Relaxed structures: In4PAsSb2

In In4PAsSb2, every As atom was replaced by N or Bi. Each began in the structure of In4PAsSb2, and the atoms and the lattice relaxed within its symmetry.

In4PAsSb2 (Amm2), relaxed in TM (VASP):
{"group": "Amm2", "cell": {"a": 4.416, "b": 8.818, "c": 12.506}, "sites": [["As", "2b", 0.5, 0, 0.9988], ["In", "2a", 0, 0, 0.1156], ["In", "2a", 0, 0, 0.6131], ["In", "4e", 0.5, 0.2439, 0.3854], ["P", "2b", 0.5, 0, 0.5014], ["Sb", "4d", 0, 0.25, 0.2502]]}

In4PAsSb2 (Amm2), relaxed in HISS (our DFT code):
{"group": "Amm2", "cell": {"a": 4.403, "b": 8.808, "c": 12.488}, "sites": [["As", "2b", 0.5, 0, 0.9992], ["In", "2a", 0, 0, 0.1165], ["In", "2a", 0, 0, 0.6131], ["In", "4e", 0.5, 0.2446, 0.3852], ["P", "2b", 0.5, 0, 0.5006], ["Sb", "4d", 0, 0.2497, 0.75]]}

In4PAsSb2 (Amm2), relaxed in AM05 (SIESTA):
{"group": "Amm2", "cell": {"a": 4.452, "b": 8.907, "c": 12.622}, "sites": [["As", "2b", 0.5, 0, 0.9992], ["In", "2a", 0, 0, 0.1169], ["In", "2a", 0, 0, 0.6132], ["In", "4e", 0.5, 0.2445, 0.385], ["P", "2b", 0.5, 0, 0.5006], ["Sb", "4d", 0, 0.2496, 0.75]]}

In4PNSb2 (Amm2), relaxed in PBEsol (our DFT code):
{"group": "Amm2", "cell": {"a": 4.089, "b": 8.41, "c": 12.358}, "sites": [["In", "2a", 0, 0, 0.0848], ["In", "2a", 0, 0, 0.6183], ["In", "4e", 0.5, 0.2239, 0.9016], ["N", "2b", 0.5, 0, 0.9979], ["P", "2b", 0.5, 0, 0.4981], ["Sb", "4d", 0, 0.2385, 0.2489]]}

In4PNSb2 (Amm2), relaxed in HSE06 (our DFT code):
{"group": "Amm2", "cell": {"a": 4.192, "b": 8.472, "c": 12.121}, "sites": [["In", "2a", 0, 0, 0.0916], ["In", "2a", 0, 0, 0.613], ["In", "4e", 0.5, 0.2217, 0.8997], ["N", "2b", 0.5, 0, 0.9998], ["P", "2b", 0.5, 0, 0.4957], ["Sb", "4d", 0, 0.2459, 0.2502]]}

In4PNSb2 (Amm2), relaxed in HISS (our DFT code):
{"group": "Amm2", "cell": {"a": 4.184, "b": 8.42, "c": 11.973}, "sites": [["In", "2a", 0, 0, 0.0934], ["In", "2a", 0, 0, 0.6118], ["In", "4e", 0.5, 0.2216, 0.8991], ["N", "2b", 0.5, 0, 0.9999], ["P", "2b", 0.5, 0, 0.4955], ["Sb", "4d", 0, 0.2474, 0.2506]]}

In4PNSb2 (Amm2), relaxed in AM05 (SIESTA):
{"group": "Amm2", "cell": {"a": 4.164, "b": 8.497, "c": 12.35}, "sites": [["In", "2a", 0, 0, 0.0886], ["In", "2a", 0, 0, 0.616], ["In", "4e", 0.5, 0.2235, 0.9002], ["N", "2b", 0.5, 0, 0.9992], ["P", "2b", 0.5, 0, 0.4972], ["Sb", "4d", 0, 0.2423, 0.2493]]}

In4PBiSb2 (Amm2), relaxed in PBEsol (our DFT code):
{"group": "Amm2", "cell": {"a": 4.52, "b": 9.092, "c": 12.818}, "sites": [["Bi", "2b", 0.5, 0, 0.9962], ["In", "2a", 0, 0, 0.1289], ["In", "2a", 0, 0, 0.6126], ["In", "4e", 0.5, 0.2295, 0.3802], ["P", "2b", 0.5, 0, 0.5013], ["Sb", "4d", 0, 0.2482, 0.7503]]}

In4PBiSb2 (Amm2), relaxed in TM (VASP):
{"group": "Amm2", "cell": {"a": 4.508, "b": 9.093, "c": 12.792}, "sites": [["Bi", "2b", 0.5, 0, 0.9939], ["In", "2a", 0, 0, 0.1275], ["In", "2a", 0, 0, 0.6143], ["In", "4e", 0.5, 0.227, 0.3803], ["P", "2b", 0.5, 0, 0.5032], ["Sb", "4d", 0, 0.2494, 0.7503]]}

In4PBiSb2 (Amm2), relaxed in r2SCAN+SOC (our DFT code):
{"group": "Amm2", "cell": {"a": 4.55, "b": 9.144, "c": 12.88}, "sites": [["Bi", "2b", 0.5, 0, 0.9968], ["In", "2a", 0, 0, 0.1289], ["In", "2a", 0, 0, 0.6126], ["In", "4e", 0.5, 0.23, 0.3801], ["P", "2b", 0.5, 0, 0.5009], ["Sb", "4d", 0, 0.2483, 0.7503]]}

In4PBiSb2 (Amm2), relaxed in HSE06 (our DFT code):
{"group": "Amm2", "cell": {"a": 4.542, "b": 9.122, "c": 12.864}, "sites": [["Bi", "2b", 0.5, 0, 0.9968], ["In", "2a", 0, 0, 0.1281], ["In", "2a", 0, 0, 0.6134], ["In", "4e", 0.5, 0.2305, 0.38], ["P", "2b", 0.5, 0, 0.501], ["Sb", "4d", 0, 0.2491, 0.7503]]}

In4PBiSb2 (Amm2), relaxed in HISS (our DFT code):
{"group": "Amm2", "cell": {"a": 4.509, "b": 9.056, "c": 12.776}, "sites": [["Bi", "2b", 0.5, 0, 0.9968], ["In", "2a", 0, 0, 0.1282], ["In", "2a", 0, 0, 0.6134], ["In", "4e", 0.5, 0.2307, 0.38], ["P", "2b", 0.5, 0, 0.501], ["Sb", "4d", 0, 0.249, 0.7503]]}

In4PBiSb2 (Amm2), relaxed in AM05 (SIESTA):
{"group": "Amm2", "cell": {"a": 4.561, "b": 9.161, "c": 12.924}, "sites": [["Bi", "2b", 0.5, 0, 0.9968], ["In", "2a", 0, 0, 0.1288], ["In", "2a", 0, 0, 0.6131], ["In", "4e", 0.5, 0.2306, 0.3798], ["P", "2b", 0.5, 0, 0.5008], ["Sb", "4d", 0, 0.2486, 0.7504]]}
